Relaxed structures: Sn3Ge5

In Sn3Ge5, every Sn atom was replaced by Si or Pb. Each began in the structure of Sn3Ge5, and the atoms and the lattice relaxed within its symmetry.

Sn3Ge5 (R3m), relaxed in r2SCAN (VASP):
{"group": "R3m", "cell": {"a": 4.25, "c": 42.066}, "sites": [["Ge", "3a", 0, 0, 0.25], ["Ge", "3a", 0, 0, 0.3087], ["Ge", "3a", 0, 0, 0.507], ["Ge", "3a", 0, 0, 0.5656], ["Ge", "3a", 0, 0, 0.993], ["Sn", "3a", 0, 0, 0.0559], ["Sn", "3a", 0, 0, 0.7513], ["Sn", "3a", 0, 0, 0.8184]]}

Sn3Ge5 (R3m), relaxed in PBEsol (VASP):
{"group": "R3m", "cell": {"a": 4.229, "c": 42.146}, "sites": [["Ge", "3a", 0, 0, 0.0072], ["Ge", "3a", 0, 0, 0.4343], ["Ge", "3a", 0, 0, 0.4928], ["Ge", "3a", 0, 0, 0.6914], ["Ge", "3a", 0, 0, 0.75], ["Sn", "3a", 0, 0, 0.1816], ["Sn", "3a", 0, 0, 0.2483], ["Sn", "3a", 0, 0, 0.9445]]}

Si3Ge5 (R3m), relaxed in r2SCAN (VASP):
{"group": "R3m", "cell": {"a": 3.946, "c": 38.642}, "sites": [["Ge", "3a", 0, 0, 0.4384], ["Ge", "3a", 0, 0, 0.502], ["Ge", "3a", 0, 0, 0.6866], ["Ge", "3a", 0, 0, 0.75], ["Ge", "3a", 0, 0, 0.9981], ["Si", "3a", 0, 0, 0.1891], ["Si", "3a", 0, 0, 0.25], ["Si", "3a", 0, 0, 0.9359]]}

Si3Ge5 (R3m), relaxed in PBEsol (VASP):
{"group": "R3m", "cell": {"a": 3.943, "c": 38.597}, "sites": [["Ge", "3a", 0, 0, 0.002], ["Ge", "3a", 0, 0, 0.25], ["Ge", "3a", 0, 0, 0.3134], ["Ge", "3a", 0, 0, 0.498], ["Ge", "3a", 0, 0, 0.5615], ["Si", "3a", 0, 0, 0.0642], ["Si", "3a", 0, 0, 0.75], ["Si", "3a", 0, 0, 0.8109]]}

Pb3Ge5 (R3m), unstable to distortion according to a learned potential, relaxed in r2SCAN (VASP):
{"group": "R3m", "cell": {"a": 3.926, "c": 50.999}, "sites": [["Ge", "3a", 0, 0, 0.2527], ["Ge", "3a", 0, 0, 0.3009], ["Ge", "3a", 0, 0, 0.5213], ["Ge", "3a", 0, 0, 0.5689], ["Ge", "3a", 0, 0, 0.9846], ["Pb", "3a", 0, 0, 0.0396], ["Pb", "3a", 0, 0, 0.7585], ["Pb", "3a", 0, 0, 0.8234]]}

Pb3Ge5 (R3m), unstable to distortion according to a learned potential, relaxed in PBEsol (VASP):
{"group": "R3m", "cell": {"a": 3.886, "c": 50.979}, "sites": [["Ge", "3a", 0, 0, 0.0145], ["Ge", "3a", 0, 0, 0.4312], ["Ge", "3a", 0, 0, 0.479], ["Ge", "3a", 0, 0, 0.6989], ["Ge", "3a", 0, 0, 0.747], ["Pb", "3a", 0, 0, 0.1779], ["Pb", "3a", 0, 0, 0.2419], ["Pb", "3a", 0, 0, 0.9596]]}

Pb3Ge5 (R3m), held on the lattice of Sn3Ge5, relaxed in r2SCAN (VASP):
{"group": "R3m", "cell": {"a": 4.25, "c": 42.065}, "sites": [["Ge", "3a", 0, 0, 0.0115], ["Ge", "3a", 0, 0, 0.4321], ["Ge", "3a", 0, 0, 0.4894], ["Ge", "3a", 0, 0, 0.6928], ["Ge", "3a", 0, 0, 0.7505], ["Pb", "3a", 0, 0, 0.1785], ["Pb", "3a", 0, 0, 0.2469], ["Pb", "3a", 0, 0, 0.9483]]}

Pb3Ge5 (R3m), held on the lattice of Sn3Ge5, relaxed in PBEsol (VASP):
{"group": "R3m", "cell": {"a": 4.229, "c": 42.146}, "sites": [["Ge", "3a", 0, 0, 0.012], ["Ge", "3a", 0, 0, 0.4317], ["Ge", "3a", 0, 0, 0.489], ["Ge", "3a", 0, 0, 0.6929], ["Ge", "3a", 0, 0, 0.7505], ["Pb", "3a", 0, 0, 0.1784], ["Pb", "3a", 0, 0, 0.2466], ["Pb", "3a", 0, 0, 0.9489]]}
